Relaxed structures: Ba2MgB2O6

In Ba2MgB2O6, every Mg atom was replaced by Ca or Sr. Each began in the structure of Ba2MgB2O6, and the atoms and the lattice relaxed within its symmetry.

Ba2MgB2O6 (R-3m), relaxed in LDA (GPAW):
{"group": "R-3m", "cell": {"a": 5.298, "c": 16.094}, "sites": [["B", "6c", 0, 0, 0.4111], ["Ba", "6c", 0, 0, 0.2231], ["Mg", "3a", 0, 0, 0], ["O", "18h", 0.0323, 0.5162, 0.2566]]}

Ba2CaB2O6 (R-3m), relaxed in LDA (SIESTA):
{"group": "R-3m", "cell": {"a": 5.436, "c": 16.769}, "sites": [["B", "6c", 0, 0, 0.419], ["Ba", "6c", 0, 0, 0.2209], ["Ca", "3a", 0, 0, 0], ["O", "18h", 0.0389, 0.5194, 0.2488]]}

Ba2SrB2O6 (R-3m), relaxed in LDA (GPAW):
{"group": "R-3m", "cell": {"a": 5.443, "c": 18.38}, "sites": [["B", "6c", 0, 0, 0.4239], ["Ba", "6c", 0, 0, 0.2101], ["O", "18h", 0.0407, 0.5203, 0.243], ["Sr", "3a", 0, 0, 0]]}
